Relaxed structures: Ag3Cu4

In Ag3Cu4, one Cu atom in 16 (site 1 of 2) was replaced by Fe, Pd or Au. All runs used one cell of 28 atoms, in which the atoms and the lattice relaxed.

Fe substituting for Cu (site 1 of 2) in Ag3Cu4 (R3), 1 in 16, spin-polarized, relaxed in r2SCAN:
{"group": "R3", "cell": {"a": 7.172, "c": 26.583}, "sites": [["Ag", "9b", 0.1453, 0.4222, 0.7554], ["Ag", "9b", 0.1469, 0.4187, 0.5053], ["Ag", "9b", 0.1474, 0.4197, 0.005], ["Ag", "9b", 0.1485, 0.4196, 0.2552], ["Cu", "3a", 0, 0, 0.0002], ["Cu", "3a", 0, 0, 0.2505], ["Cu", "3a", 0, 0, 0.5003], ["Cu", "9b", 0.0422, 0.8149, 0.1732], ["Cu", "9b", 0.0436, 0.8141, 0.4229], ["Cu", "9b", 0.044, 0.8164, 0.9228], ["Cu", "9b", 0.0451, 0.8151, 0.6731], ["Fe", "3a", 0, 0, 0.7501]]}

Fe substituting for Cu (site 1 of 2) in Ag3Cu4 (R3), 1 in 16, spin-polarized, relaxed in PBEsol:
{"group": "R3", "cell": {"a": 7.106, "c": 26.396}, "sites": [["Ag", "9b", 0.1446, 0.4218, 0.7553], ["Ag", "9b", 0.1464, 0.4197, 0.5052], ["Ag", "9b", 0.1474, 0.4199, 0.0049], ["Ag", "9b", 0.1475, 0.4201, 0.2552], ["Cu", "3a", 0, 0, 0.0008], ["Cu", "3a", 0, 0, 0.2509], ["Cu", "3a", 0, 0, 0.5006], ["Cu", "9b", 0.0434, 0.8147, 0.173], ["Cu", "9b", 0.044, 0.8154, 0.9227], ["Cu", "9b", 0.0448, 0.8157, 0.6733], ["Cu", "9b", 0.045, 0.8129, 0.4226], ["Fe", "3a", 0, 0, 0.7509]]}

Pd substituting for Cu (site 1 of 2) in Ag3Cu4 (R3), 1 in 16, relaxed in r2SCAN:
{"group": "R3", "cell": {"a": 7.173, "c": 26.695}, "sites": [["Ag", "9b", 0.1454, 0.4209, 0.0052], ["Ag", "9b", 0.1456, 0.4258, 0.7556], ["Ag", "9b", 0.146, 0.4187, 0.5058], ["Ag", "9b", 0.1481, 0.4191, 0.2549], ["Cu", "3a", 0, 0, 0.0003], ["Cu", "3a", 0, 0, 0.2506], ["Cu", "3a", 0, 0, 0.5003], ["Cu", "9b", 0.0417, 0.8146, 0.1734], ["Cu", "9b", 0.0437, 0.8155, 0.4232], ["Cu", "9b", 0.0442, 0.8161, 0.9233], ["Cu", "9b", 0.0482, 0.8122, 0.6714], ["Pd", "3a", 0, 0, 0.7496]]}

Pd substituting for Cu (site 1 of 2) in Ag3Cu4 (R3), 1 in 16, relaxed in PBEsol:
{"group": "R3", "cell": {"a": 7.118, "c": 26.48}, "sites": [["Ag", "9b", 0.1451, 0.4214, 0.0052], ["Ag", "9b", 0.1452, 0.4261, 0.7556], ["Ag", "9b", 0.1454, 0.4193, 0.5058], ["Ag", "9b", 0.1476, 0.4197, 0.2549], ["Cu", "3a", 0, 0, 0.0009], ["Cu", "3a", 0, 0, 0.2511], ["Cu", "3a", 0, 0, 0.5009], ["Cu", "9b", 0.0421, 0.814, 0.1732], ["Cu", "9b", 0.0441, 0.8148, 0.4231], ["Cu", "9b", 0.0446, 0.8155, 0.9232], ["Cu", "9b", 0.0482, 0.812, 0.6714], ["Pd", "3a", 0, 0, 0.7501]]}

Au substituting for Cu (site 1 of 2) in Ag3Cu4 (R3), 1 in 16, relaxed in r2SCAN:
{"group": "R3", "cell": {"a": 7.2, "c": 26.714}, "sites": [["Ag", "9b", 0.0502, 0.2385, 0.9107], ["Ag", "9b", 0.0575, 0.2451, 0.6615], ["Ag", "9b", 0.0614, 0.2486, 0.1604], ["Ag", "9b", 0.0635, 0.2477, 0.4117], ["Au", "3a", 0, 0, 0.2517], ["Cu", "3a", 0, 0, 0.4993], ["Cu", "3a", 0, 0, 0.7492], ["Cu", "3a", 0, 0, 0.9996], ["Cu", "9b", 0.1431, 0.7179, 0.9965], ["Cu", "9b", 0.1481, 0.7078, 0.4929], ["Cu", "9b", 0.1496, 0.7082, 0.2431], ["Cu", "9b", 0.1502, 0.7115, 0.7433]]}

Au substituting for Cu (site 1 of 2) in Ag3Cu4 (R3), 1 in 16, relaxed in PBEsol:
{"group": "R3", "cell": {"a": 7.144, "c": 26.496}, "sites": [["Ag", "9b", 0.0498, 0.2383, 0.9109], ["Ag", "9b", 0.0564, 0.2446, 0.6615], ["Ag", "9b", 0.0601, 0.2481, 0.1605], ["Ag", "9b", 0.0622, 0.2471, 0.4118], ["Au", "3a", 0, 0, 0.2509], ["Cu", "3a", 0, 0, 0.4988], ["Cu", "3a", 0, 0, 0.7487], ["Cu", "3a", 0, 0, 0.999], ["Cu", "9b", 0.1429, 0.7171, 0.9963], ["Cu", "9b", 0.1474, 0.7082, 0.4932], ["Cu", "9b", 0.1489, 0.7089, 0.2433], ["Cu", "9b", 0.1496, 0.7119, 0.7434]]}
